Relaxed structures: Pt2GeSi

Biaxial strain was applied to Pt2GeSi in the (010) plane. Positive strain is tensile. Indices refer to the conventional cell of the ordered crystal (Pmn21). The atoms and the rest of the lattice relaxed, so that the only stress is the imposed one.

Pt2GeSi (Pmn21), -1.5% biaxial strain in the (010) plane, relaxed in PBE (VASP):
{"group": "Pmn2_1", "cell": {"a": 3.6, "b": 5.907, "c": 5.991}, "sites": [["Ge", "2a", 0, 0.4384, 0.0826], ["Pt", "2a", 0, 0.2349, 0.694], ["Pt", "2a", 0, 0.7637, 0.8062], ["Si", "2a", 0, 0.9315, 0.4171]]}

Pt2GeSi (Pmn21), -0.75% biaxial strain in the (010) plane, relaxed in PBE (VASP):
{"group": "Pmn2_1", "cell": {"a": 3.627, "b": 5.854, "c": 6.037}, "sites": [["Ge", "2a", 0, 0.4375, 0.0833], ["Pt", "2a", 0, 0.235, 0.694], ["Pt", "2a", 0, 0.7619, 0.8064], ["Si", "2a", 0, 0.9323, 0.4162]]}

Pt2GeSi (Pmn21), +0.75% biaxial strain in the (010) plane, relaxed in PBE (VASP):
{"group": "Pmn2_1", "cell": {"a": 3.682, "b": 5.75, "c": 6.128}, "sites": [["Ge", "2a", 0, 0.4351, 0.0847], ["Pt", "2a", 0, 0.2351, 0.6942], ["Pt", "2a", 0, 0.7576, 0.8071], ["Si", "2a", 0, 0.9348, 0.414]]}

Pt2GeSi (Pmn21), +1.5% biaxial strain in the (010) plane, relaxed in PBE (VASP):
{"group": "Pmn2_1", "cell": {"a": 3.71, "b": 5.705, "c": 6.173}, "sites": [["Ge", "2a", 0, 0.4343, 0.0854], ["Pt", "2a", 0, 0.2349, 0.6944], ["Pt", "2a", 0, 0.7558, 0.8074], ["Si", "2a", 0, 0.9363, 0.4128]]}

Pt2GeSi (Pmn21), +1.5% biaxial strain in the (010) plane, other dimensions held, relaxed in PBE (VASP):
{"group": "Pmn2_1", "cell": {"a": 3.71, "b": 5.801, "c": 6.173}, "sites": [["Ge", "2a", 0, 0.4365, 0.0848], ["Pt", "2a", 0, 0.2315, 0.6953], ["Pt", "2a", 0, 0.7552, 0.8063], ["Si", "2a", 0, 0.9365, 0.4136]]}
